Relaxed structures: Ru2Rh3Co3

The amount of Zn in Ru2Rh3Co3 was varied, by putting it in place of one Rh atom (site 1 of 3) in cells of 32 and 16 atoms. In each cell the atoms and the lattice relaxed.

Zn substituting for Rh (site 1 of 3) in Ru2Rh3Co3 (P3m1), 8.33% Zn, spin-polarized, relaxed in PBEsol (VASP):
{"group": "P3m1", "cell": {"a": 5.265, "c": 16.658}, "sites": [["Co", "1c", "2/3", "1/3", 0.2525], ["Co", "1c", "2/3", "1/3", 0.4986], ["Co", "1c", "2/3", "1/3", 0.7458], ["Co", "3d", 0.1663, 0.3326, 0.7462], ["Co", "3d", 0.1713, 0.3425, 0.4997], ["Co", "3d", 0.1717, 0.3434, 0.2511], ["Rh", "1a", 0, 0, 0.8703], ["Rh", "1b", "1/3", "2/3", 0.6227], ["Rh", "3d", 0.3332, 0.1666, 0.6229], ["Rh", "3d", 0.5, 0.0001, 0.8703], ["Rh", "3d", 0.5011, 0.0021, 0.3759], ["Ru", "1b", "1/3", "2/3", 0.1305], ["Ru", "1c", "2/3", "1/3", 0.0037], ["Ru", "3d", 0.1665, 0.333, 0.0035], ["Ru", "3d", 0.3336, 0.1668, 0.1307], ["Zn", "1a", 0, 0, 0.3752]]}

Zn substituting for Rh (site 1 of 3) in Ru2Rh3Co3 (P3m1), 16.7% Zn, spin-polarized, relaxed in PBEsol (VASP):
16
Lattice="2.6325 0 0 -1.3163 2.2798 0 0 0 33.2089" pbc="T T T"
Ru 0 0 0.096
Ru 0 1.52 2.217
Co 0 0 4.196
Zn 1.316 0.76 6.232
Co 0 0 8.272
Rh 0 1.52 10.294
Co 0 0 12.351
Rh 1.316 0.76 14.423
Ru 0 0 16.64
Ru 0 1.52 18.757
Co 0 0 20.779
Rh 1.316 0.76 22.844
Co 0 0 24.898
Rh 0 1.52 26.966
Co 0 0 29.017
Rh 1.316 0.76 31.084
